Relaxed structures: Ta2NbWO8

The Nb and W atoms of Ta2NbWO8 were arranged in different patterns on the sites that they share. All patterns used one cell of 24 atoms with 4 of these sites, and the atoms and the lattice relaxed.

Ta2NbWO8 (C2/m), C2/m order, relaxed in PBE (VASP):
{"group": "C2/m", "cell": {"a": 9.985, "b": 5.704, "c": 4.988, "beta": 90.21}, "sites": [["Nb", "2d", 0, 0.5, 0.5], ["O", "4i", 0.1433, 0.5, 0.79], ["O", "4i", 0.1434, 0, 0.7822], ["O", "8j", 0.1069, 0.2444, 0.2853], ["Ta", "4e", 0.25, 0.25, 0], ["W", "2c", 0, 0, 0.5]]}

Ta2NbWO8 (C2/m), Immm order, relaxed in PBE (VASP):
{"group": "C2/m", "cell": {"a": 9.978, "b": 5.704, "c": 7.043, "beta": 134.9}, "sites": [["Nb", "2a", 0, 0, 0], ["O", "4i", 0.0002, 0.5, 0.2849], ["O", "4i", 0.0006, 0, 0.2885], ["O", "8j", 0.2143, 0.2567, 0.2137], ["Ta", "4h", 0, 0.2505, 0.5], ["W", "2b", 0, 0.5, 0]]}
